MnAuCuAl (F-43m)

The starting structure is a calculated one from the Open Quantum Materials Database.

Method
VASP relaxed the cell in PBEsol, with PBE PAW potentials (Al, Mn_pv, Cu, Au), a 500 eV cutoff, Gaussian smearing of 0.1 eV. That geometry also served for r2SCAN (VASP) and TASK (VASP). A copy was also relaxed with the machine-learned potential MACE-MPA-0.

Computing times, on virtual CPUs of a shared Intel Xeon server
Method | k-points | One run
PBEsol (VASP) | 11×11×11 | not given
r2SCAN (VASP) | 11×11×11 | not given
TASK (VASP) | 11×11×11 | not given
MACE-MPA-0 | n/a | under 1 s on 1 CPU
PBEsol+DMFT (w2dynamics) | 10×10×10 | 4.5 min on 8 CPUs
One run is the wall time to compute the 4-atom cell from scratch, at fixed geometry with those k-points, plus any analysis of its bands, orbitals and charges, which differs between methods. DMFT's k-points and times are for primitive cells, which can have fewer atoms, and one run covers its bands and all the iterations of its loop.

The formation energy's elemental references include antiferromagnetic fcc Mn. The Fermi velocity is from interpolated bands, which at times puts it 10 to 20% too low. TASK is a meta-GGA for band gaps, whose exchange depends strongly on the kinetic energy density, with LDA correlation. The density of states is a broadened average over interpolated bands, and can be 20% or more from the value at the Fermi level itself. Bulk MnAuCuAl was computed with parallel spins. At its relaxed geometry under PBEsol, the lower of two antiparallel starts ends about 130 meV per magnetic atom higher, and no other order was tried.

Structure
Cubic, F-43m (No. 216), with a = 6.092 Å
Al 4b (0, 0, 1/2)
Mn 4a (0, 0, 0)
Cu 4c (1/4, 1/4, 1/4)
Au 4d (1/4, 1/4, 3/4)

Stability
At 0 K, PBEsol finds no imaginary vibration at the zone centre, though MACE-MPA-0 finds a vibration that is very soft or unstable.

Properties
Property | Method and value
Formation energy (eV/atom) | PBEsol gives −0.166, MACE-MPA-0 gives −0.192
Spin moment per atom (μB) | PBEsol gives 0.91, r2SCAN gives 0.98, TASK gives 1.02
Volume per atom (Å³) | PBEsol gives 14.13, MACE-MPA-0 gives 14.79
Bulk modulus (GPa) | PBEsol gives 144, MACE-MPA-0 gives 125
Density of states at E_F (states/eV per atom) | PBEsol gives 0.33, r2SCAN gives 0.32, TASK gives 0.31
Shear modulus (GPa) | PBEsol gives 28, MACE-MPA-0 gives 29
Highest phonon at Γ (cm⁻¹) | PBEsol gives 252, MACE-MPA-0 gives 239
Mean Fermi velocity (10⁵ m/s) | PBEsol gives 7.6, r2SCAN gives 8.3, TASK gives 8.9

It has no band gap in PBEsol. Dynamical mean-field theory (PBEsol+DMFT in w2dynamics; U = 6 eV and J = 0.76 eV on Mn d) describes the paramagnet at 600 K. Such results depend on U and J. The paramagnet is a bad metal, in which d electrons of Mn scatter too strongly to form quasiparticles, so it has no mass enhancement. It has unscreened d moments of up to 3.5 μB.